Relaxed structures: TaPt6Pb

Biaxial strain was applied to TaPt6Pb in the (100) plane. Positive strain is tensile. The atoms and the rest of the lattice relaxed, so that the only stress is the imposed one.

TaPt6Pb (Amm2), -1% biaxial strain in the (100) plane, relaxed in r2SCAN:
{"group": "Amm2", "cell": {"a": 8.092, "b": 5.646, "c": 17.181}, "sites": [["Pb", "2a", 0, 0, 0.9965], ["Pb", "2b", 0.5, 0, 0.0055], ["Pb", "2b", 0.5, 0, 0.6644], ["Pt", "2a", 0, 0, 0.1733], ["Pt", "2a", 0, 0, 0.4945], ["Pt", "2a", 0, 0, 0.8253], ["Pt", "2b", 0.5, 0, 0.1776], ["Pt", "2b", 0.5, 0, 0.4953], ["Pt", "2b", 0.5, 0, 0.8323], ["Pt", "8f", 0.2357, 0.2441, 0.5876], ["Pt", "8f", 0.2423, 0.2444, 0.2525], ["Pt", "8f", 0.2519, 0.2399, 0.4101], ["Ta", "2a", 0, 0, 0.3322], ["Ta", "2a", 0, 0, 0.6662], ["Ta", "2b", 0.5, 0, 0.336]]}

TaPt6Pb (Amm2), -1% biaxial strain in the (100) plane, relaxed in PBEsol:
{"group": "Amm2", "cell": {"a": 8.057, "b": 5.621, "c": 17.021}, "sites": [["Pb", "2a", 0, 0, 0.0033], ["Pb", "2b", 0.5, 0, 0.335], ["Pb", "2b", 0.5, 0, 0.9952], ["Pt", "2a", 0, 0, 0.174], ["Pt", "2a", 0, 0, 0.5043], ["Pt", "2a", 0, 0, 0.8272], ["Pt", "2b", 0.5, 0, 0.1671], ["Pt", "2b", 0.5, 0, 0.5043], ["Pt", "2b", 0.5, 0, 0.824], ["Pt", "8f", 0.2374, 0.2446, 0.4131], ["Pt", "8f", 0.2427, 0.2445, 0.7477], ["Pt", "8f", 0.2513, 0.2401, 0.589], ["Ta", "2a", 0, 0, 0.3341], ["Ta", "2a", 0, 0, 0.6675], ["Ta", "2b", 0.5, 0, 0.6646]]}

TaPt6Pb (Amm2), -0.5% biaxial strain in the (100) plane, relaxed in r2SCAN:
{"group": "Amm2", "cell": {"a": 8.046, "b": 5.675, "c": 17.268}, "sites": [["Pb", "2a", 0, 0, 0.9966], ["Pb", "2b", 0.5, 0, 0.0054], ["Pb", "2b", 0.5, 0, 0.6645], ["Pt", "2a", 0, 0, 0.1735], ["Pt", "2a", 0, 0, 0.4945], ["Pt", "2a", 0, 0, 0.8253], ["Pt", "2b", 0.5, 0, 0.1774], ["Pt", "2b", 0.5, 0, 0.495], ["Pt", "2b", 0.5, 0, 0.8323], ["Pt", "8f", 0.2356, 0.2436, 0.588], ["Pt", "8f", 0.2426, 0.2441, 0.2526], ["Pt", "8f", 0.2516, 0.2393, 0.4097], ["Ta", "2a", 0, 0, 0.3321], ["Ta", "2a", 0, 0, 0.6665], ["Ta", "2b", 0.5, 0, 0.3359]]}

TaPt6Pb (Amm2), -0.5% biaxial strain in the (100) plane, relaxed in PBEsol:
{"group": "Amm2", "cell": {"a": 8.011, "b": 5.649, "c": 17.107}, "sites": [["Pb", "2a", 0, 0, 0.9967], ["Pb", "2b", 0.5, 0, 0.0047], ["Pb", "2b", 0.5, 0, 0.665], ["Pt", "2a", 0, 0, 0.1729], ["Pt", "2a", 0, 0, 0.4957], ["Pt", "2a", 0, 0, 0.8259], ["Pt", "2b", 0.5, 0, 0.176], ["Pt", "2b", 0.5, 0, 0.4954], ["Pt", "2b", 0.5, 0, 0.8329], ["Pt", "8f", 0.2373, 0.2442, 0.5872], ["Pt", "8f", 0.2429, 0.2442, 0.2524], ["Pt", "8f", 0.2511, 0.2395, 0.4106], ["Ta", "2a", 0, 0, 0.3324], ["Ta", "2a", 0, 0, 0.6662], ["Ta", "2b", 0.5, 0, 0.3353]]}

TaPt6Pb (Amm2), +0.5% biaxial strain in the (100) plane, relaxed in r2SCAN:
{"group": "Amm2", "cell": {"a": 7.952, "b": 5.732, "c": 17.441}, "sites": [["Pb", "2a", 0, 0, 0.0032], ["Pb", "2b", 0.5, 0, 0.3353], ["Pb", "2b", 0.5, 0, 0.9949], ["Pt", "2a", 0, 0, 0.175], ["Pt", "2a", 0, 0, 0.5055], ["Pt", "2a", 0, 0, 0.8263], ["Pt", "2b", 0.5, 0, 0.1676], ["Pt", "2b", 0.5, 0, 0.5056], ["Pt", "2b", 0.5, 0, 0.8229], ["Pt", "8f", 0.2353, 0.2426, 0.4113], ["Pt", "8f", 0.2431, 0.2433, 0.7472], ["Pt", "8f", 0.251, 0.2381, 0.5911], ["Ta", "2a", 0, 0, 0.3329], ["Ta", "2a", 0, 0, 0.6681], ["Ta", "2b", 0.5, 0, 0.6645]]}

TaPt6Pb (Amm2), +0.5% biaxial strain in the (100) plane, relaxed in PBEsol:
{"group": "Amm2", "cell": {"a": 7.917, "b": 5.706, "c": 17.279}, "sites": [["Pb", "2a", 0, 0, 0.0032], ["Pb", "2b", 0.5, 0, 0.3348], ["Pb", "2b", 0.5, 0, 0.9955], ["Pt", "2a", 0, 0, 0.1742], ["Pt", "2a", 0, 0, 0.5042], ["Pt", "2a", 0, 0, 0.8269], ["Pt", "2b", 0.5, 0, 0.167], ["Pt", "2b", 0.5, 0, 0.505], ["Pt", "2b", 0.5, 0, 0.8242], ["Pt", "8f", 0.2371, 0.2434, 0.4122], ["Pt", "8f", 0.2433, 0.2436, 0.7474], ["Pt", "8f", 0.2507, 0.2384, 0.5901], ["Ta", "2a", 0, 0, 0.3333], ["Ta", "2a", 0, 0, 0.6678], ["Ta", "2b", 0.5, 0, 0.665]]}

TaPt6Pb (Amm2), +1% biaxial strain in the (100) plane, relaxed in r2SCAN:
{"group": "Amm2", "cell": {"a": 7.905, "b": 5.76, "c": 17.528}, "sites": [["Pb", "2a", 0, 0, 0.997], ["Pb", "2b", 0.5, 0, 0.005], ["Pb", "2b", 0.5, 0, 0.6648], ["Pt", "2a", 0, 0, 0.1738], ["Pt", "2a", 0, 0, 0.4945], ["Pt", "2a", 0, 0, 0.8249], ["Pt", "2b", 0.5, 0, 0.1769], ["Pt", "2b", 0.5, 0, 0.4942], ["Pt", "2b", 0.5, 0, 0.8325], ["Pt", "8f", 0.2352, 0.242, 0.589], ["Pt", "8f", 0.2433, 0.2429, 0.2529], ["Pt", "8f", 0.2508, 0.2374, 0.4085], ["Ta", "2a", 0, 0, 0.3317], ["Ta", "2a", 0, 0, 0.6675], ["Ta", "2b", 0.5, 0, 0.3354]]}

TaPt6Pb (Amm2), +1% biaxial strain in the (100) plane, relaxed in PBEsol:
{"group": "Amm2", "cell": {"a": 7.871, "b": 5.735, "c": 17.365}, "sites": [["Pb", "2a", 0, 0, 0.9969], ["Pb", "2b", 0.5, 0, 0.0044], ["Pb", "2b", 0.5, 0, 0.6653], ["Pt", "2a", 0, 0, 0.1732], ["Pt", "2a", 0, 0, 0.4958], ["Pt", "2a", 0, 0, 0.8257], ["Pt", "2b", 0.5, 0, 0.1757], ["Pt", "2b", 0.5, 0, 0.4947], ["Pt", "2b", 0.5, 0, 0.833], ["Pt", "8f", 0.2369, 0.2429, 0.5881], ["Pt", "8f", 0.2435, 0.2432, 0.2527], ["Pt", "8f", 0.2504, 0.2378, 0.4095], ["Ta", "2a", 0, 0, 0.332], ["Ta", "2a", 0, 0, 0.667], ["Ta", "2b", 0.5, 0, 0.3349]]}

TaPt6Pb (Amm2), +1% biaxial strain in the (100) plane, other dimensions held, relaxed in r2SCAN:
{"group": "Amm2", "cell": {"a": 8.0, "b": 5.76, "c": 17.528}, "sites": [["Pb", "2a", 0, 0, 0.9966], ["Pb", "2b", 0.5, 0, 0.0057], ["Pb", "2b", 0.5, 0, 0.6645], ["Pt", "2a", 0, 0, 0.174], ["Pt", "2a", 0, 0, 0.4937], ["Pt", "2a", 0, 0, 0.8244], ["Pt", "2b", 0.5, 0, 0.1781], ["Pt", "2b", 0.5, 0, 0.4939], ["Pt", "2b", 0.5, 0, 0.8326], ["Pt", "8f", 0.2338, 0.2418, 0.5892], ["Pt", "8f", 0.2426, 0.2429, 0.2529], ["Pt", "8f", 0.2513, 0.2373, 0.4083], ["Ta", "2a", 0, 0, 0.3319], ["Ta", "2a", 0, 0, 0.6674], ["Ta", "2b", 0.5, 0, 0.3356]]}

TaPt6Pb (Amm2), +1% biaxial strain in the (100) plane, other dimensions held, relaxed in PBEsol:
{"group": "Amm2", "cell": {"a": 7.964, "b": 5.735, "c": 17.365}, "sites": [["Pb", "2a", 0, 0, 0.9966], ["Pb", "2b", 0.5, 0, 0.005], ["Pb", "2b", 0.5, 0, 0.6651], ["Pt", "2a", 0, 0, 0.1734], ["Pt", "2a", 0, 0, 0.4952], ["Pt", "2a", 0, 0, 0.8252], ["Pt", "2b", 0.5, 0, 0.1766], ["Pt", "2b", 0.5, 0, 0.4945], ["Pt", "2b", 0.5, 0, 0.8331], ["Pt", "8f", 0.2358, 0.2427, 0.5882], ["Pt", "8f", 0.2429, 0.2432, 0.2527], ["Pt", "8f", 0.2508, 0.2376, 0.4094], ["Ta", "2a", 0, 0, 0.3321], ["Ta", "2a", 0, 0, 0.6669], ["Ta", "2b", 0.5, 0, 0.3351]]}
